Relaxed structures: SrSe

In SrSe, a fraction x of the Sr atoms was replaced by Pb. Every composition used one cell of 8 atoms with 4 of these sites, and the atoms and the lattice relaxed.

SrPbSe2 (P4/mmm), relaxed in PBEsol (Quantum ESPRESSO):
{"group": "P4/mmm", "cell": {"a": 4.349, "c": 6.161}, "sites": [["Pb", "1a", 0, 0, 0], ["Se", "1b", 0, 0, 0.5], ["Se", "1c", 0.5, 0.5, 0], ["Sr", "1d", 0.5, 0.5, 0.5]]}

SrPb3Se4 (Pm-3m), relaxed in PBEsol (Quantum ESPRESSO):
{"group": "Pm-3m", "cell": {"a": 6.128}, "sites": [["Pb", "3d", 0, 0, 0.5], ["Se", "1a", 0, 0, 0], ["Se", "3c", 0, 0.5, 0.5], ["Sr", "1b", 0.5, 0.5, 0.5]]}

SrPb3Se4 (Pm-3m), relaxed in PBE (VASP):
{"group": "Pm-3m", "cell": {"a": 6.234}, "sites": [["Pb", "3d", 0, 0, 0.5], ["Se", "1a", 0, 0, 0], ["Se", "3c", 0, 0.5, 0.5], ["Sr", "1b", 0.5, 0.5, 0.5]]}
